Relaxed structures: Ba3Al2Sn3

One point defect at a time was put into Ba3Al2Sn3: Sn-on-Al antisite; Sn vacancy (3-fold site); Ba vacancy (12-fold site). The perfect cell has 32 atoms. Its lattice was held, and the atoms relaxed.

Ba3Al2Sn3 (P21/m), relaxed in r2SCAN:
{"group": "P2_1/m", "cell": {"a": 4.868, "b": 16.432, "c": 7.053, "beta": 110.19}, "sites": [["Al", "4f", 0.2611, 0.6006, 0.5274], ["Ba", "2e", 0.1506, 0.25, 0.2966], ["Ba", "4f", 0.4352, 0.1037, 0.8646], ["Sn", "2e", 0.1508, 0.75, 0.3002], ["Sn", "4f", 0.1524, 0.0449, 0.3011]]}

A neutral Sn-on-Al antisite in Ba3Al2Sn3 (P21/m), 32-atom cell, relaxed in r2SCAN:
32
Lattice="-2.4341 6.62 0 9.7366 0 0 -4.8683 0 -16.4317" pbc="T T T"
Sn -4.874 1.982 -15.684
Sn -0.004 1.973 -15.689
Al -2.441 3.122 -14.788
Al 2.425 3.121 -14.788
Ba -4.877 5.72 -14.722
Ba -0.009 5.723 -14.731
Ba -0.017 1.983 -12.333
Ba 4.871 1.999 -12.33
Sn 2.442 4.641 -12.332
Sn -2.436 4.652 -12.34
Ba -0.007 5.794 -10.044
Al -2.413 3.141 -9.905
Al 2.4 3.138 -9.89
Ba -4.88 5.737 -9.925
Sn -0.011 2.02 -8.96
Sn 4.871 2.082 -8.962
Sn -2.27 4.675 -7.538
Sn 2.283 4.667 -7.526
Ba 2.448 0.882 -6.518
Ba 7.304 0.854 -6.487
Al 0.004 3.434 -6.517
Sn 4.881 3.652 -6.434
Sn -0.003 1.947 -4.096
Ba -2.423 4.639 -4.106
Ba 2.439 4.628 -4.107
Sn 4.861 1.813 -4.013
Ba 2.419 0.863 -1.683
Ba 7.333 0.858 -1.696
Al 0.007 3.472 -1.643
Al 4.876 3.462 -1.638
Sn 2.44 4.623 -0.74
Sn 7.307 4.62 -0.742

A neutral Sn-on-Al antisite in Ba3Al2Sn3 (P21/m), 32-atom cell, relaxed in PBEsol:
32
Lattice="-2.4019 6.427 0 9.6077 0 0 -4.8038 0 -16.2456" pbc="T T T"
Sn -4.805 1.88 -15.528
Sn -0.004 1.878 -15.532
Al -2.406 3.014 -14.578
Al 2.398 3.009 -14.577
Ba -4.807 5.57 -14.556
Ba -0.005 5.569 -14.567
Ba -0.015 1.876 -12.186
Ba 4.808 1.879 -12.194
Sn -2.411 4.565 -12.201
Sn 2.414 4.557 -12.198
Ba 0.002 5.66 -9.935
Al -2.385 3.029 -9.825
Al 2.382 3.021 -9.823
Ba -4.807 5.588 -9.803
Sn 4.807 1.967 -8.854
Sn -0.004 1.941 -8.826
Sn -2.245 4.58 -7.48
Sn 2.245 4.556 -7.477
Ba 2.407 0.838 -6.441
Ba 7.201 0.832 -6.429
Al -0.004 3.357 -6.401
Sn 4.814 3.545 -6.361
Ba 2.402 4.523 -4.062
Ba -2.388 4.552 -4.053
Sn 4.804 1.726 -3.965
Sn -0.008 1.837 -4.038
Ba 2.388 0.828 -1.653
Ba 7.227 0.823 -1.662
Al 0.003 3.389 -1.652
Al 4.809 3.387 -1.657
Sn 2.405 4.532 -0.709
Sn 7.208 4.526 -0.703

A neutral Sn vacancy (3-fold site) in Ba3Al2Sn3 (P21/m), 32-atom cell, relaxed in r2SCAN:
31
Lattice="-2.4341 6.62 0 9.7366 0 0 -4.8683 0 -16.4317" pbc="T T T"
Sn -0.017 2.035 -15.754
Al -2.463 2.876 -14.678
Al 2.415 2.98 -14.723
Ba -4.814 5.595 -14.734
Ba -0.088 5.636 -14.72
Ba 0.001 1.902 -12.351
Ba 4.843 1.863 -12.369
Sn 2.407 4.6 -12.352
Sn -2.426 4.579 -12.326
Al -2.441 3.138 -9.851
Al 2.435 3.155 -9.854
Ba -4.872 5.715 -9.943
Ba -0.005 5.715 -9.905
Sn 0.007 1.967 -8.975
Sn 4.861 1.959 -8.981
Sn -2.441 4.664 -7.474
Sn 2.444 4.666 -7.465
Al 0 3.491 -6.602
Al 4.879 3.476 -6.594
Ba 2.438 0.925 -6.456
Ba 7.315 0.925 -6.507
Sn 4.897 2.025 -4.072
Sn 0.006 2.075 -4.091
Ba 2.49 4.748 -4.108
Ba -2.461 4.764 -4.11
Al 0.007 3.902 -1.955
Ba 2.41 0.974 -1.692
Al 4.891 3.586 -1.697
Ba 7.362 1.024 -1.604
Sn 2.385 4.446 -0.634
Sn 7.35 4.615 -0.63

A neutral Sn vacancy (3-fold site) in Ba3Al2Sn3 (P21/m), 32-atom cell, relaxed in PBEsol:
31
Lattice="-2.4019 6.427 0 9.6077 0 0 -4.8038 0 -16.2456" pbc="T T T"
Sn -0.019 1.924 -15.577
Al 2.413 2.862 -14.564
Ba -4.762 5.427 -14.579
Al -2.453 2.809 -14.546
Ba -0.059 5.493 -14.541
Ba -0.007 1.82 -12.211
Ba 4.789 1.779 -12.215
Sn -2.393 4.469 -12.203
Sn 2.382 4.474 -12.216
Al -2.41 3.02 -9.76
Al 2.406 3.033 -9.761
Ba -4.805 5.559 -9.842
Ba -0.004 5.555 -9.816
Sn 0.004 1.848 -8.855
Sn 4.8 1.835 -8.856
Sn -2.409 4.59 -7.412
Sn 2.414 4.596 -7.408
Al -0.002 3.413 -6.51
Al 4.815 3.394 -6.496
Ba 2.403 0.891 -6.386
Ba 7.22 0.879 -6.42
Ba -2.417 4.648 -4.067
Ba 2.44 4.624 -4.078
Sn 4.825 1.937 -4.024
Sn -0.002 1.991 -4.028
Al 0.003 3.747 -1.867
Ba 2.368 0.954 -1.651
Al 4.824 3.48 -1.681
Ba 7.258 0.967 -1.578
Sn 2.383 4.442 -0.638
Sn 7.23 4.528 -0.623

A neutral Ba vacancy (12-fold site) in Ba3Al2Sn3 (P21/m), 32-atom cell, spin-polarized, relaxed in r2SCAN:
31
Lattice="-2.4341 6.62 0 9.7366 0 0 -4.8683 0 -16.4317" pbc="T T T"
Sn -4.921 2.048 -15.753
Sn 0.058 2.131 -15.733
Al -2.509 3.272 -14.815
Al 2.495 3.248 -14.722
Ba 0.015 5.754 -14.739
Ba -0.073 1.917 -12.385
Ba 4.917 1.971 -12.385
Sn -2.456 4.613 -12.328
Sn 2.431 4.583 -12.293
Al -2.428 3.122 -9.867
Al 2.413 3.095 -9.875
Ba -4.885 5.673 -9.933
Ba -0.003 5.674 -9.92
Sn -0.006 1.914 -8.968
Sn 4.868 1.95 -8.978
Sn -2.434 4.611 -7.475
Sn 2.431 4.594 -7.487
Al 0.005 3.411 -6.574
Al 4.867 3.43 -6.571
Ba 2.444 0.867 -6.514
Ba 7.303 0.87 -6.519
Sn 0.028 1.965 -4.086
Sn 4.854 1.965 -4.103
Ba 2.429 4.646 -4.11
Ba -2.417 4.652 -4.101
Ba 7.29 0.932 -1.708
Al 0.025 3.533 -1.703
Al 4.862 3.549 -1.726
Ba 2.449 0.839 -1.39
Sn 7.324 4.641 -0.696
Sn 2.438 4.72 -0.73

A neutral Ba vacancy (12-fold site) in Ba3Al2Sn3 (P21/m), 32-atom cell, spin-polarized, relaxed in PBEsol:
31
Lattice="-2.4019 6.427 0 9.6077 0 0 -4.8038 0 -16.2456" pbc="T T T"
Sn -4.849 1.909 -15.592
Sn 0.042 1.995 -15.571
Al -2.469 3.131 -14.65
Al 2.449 3.107 -14.558
Ba 0.007 5.591 -14.575
Ba -0.067 1.809 -12.241
Ba 4.847 1.846 -12.239
Sn -2.436 4.49 -12.196
Sn 2.408 4.475 -12.164
Al -2.4 3.005 -9.769
Al 2.385 2.979 -9.78
Ba -4.819 5.507 -9.795
Ba -0.003 5.518 -9.811
Sn -0.006 1.807 -8.842
Sn 4.803 1.837 -8.849
Sn -2.399 4.546 -7.409
Sn 2.396 4.525 -7.424
Al 0.006 3.34 -6.476
Al 4.805 3.361 -6.472
Ba 2.414 0.837 -6.44
Ba 7.205 0.844 -6.431
Sn 4.789 1.893 -4.052
Ba 2.398 4.568 -4.059
Sn 0.035 1.889 -4.038
Ba -2.381 4.566 -4.046
Ba 7.195 0.897 -1.695
Al 0.025 3.459 -1.687
Al 4.802 3.485 -1.707
Ba 2.416 0.835 -1.441
Sn 2.402 4.642 -0.701
Sn 7.234 4.573 -0.663
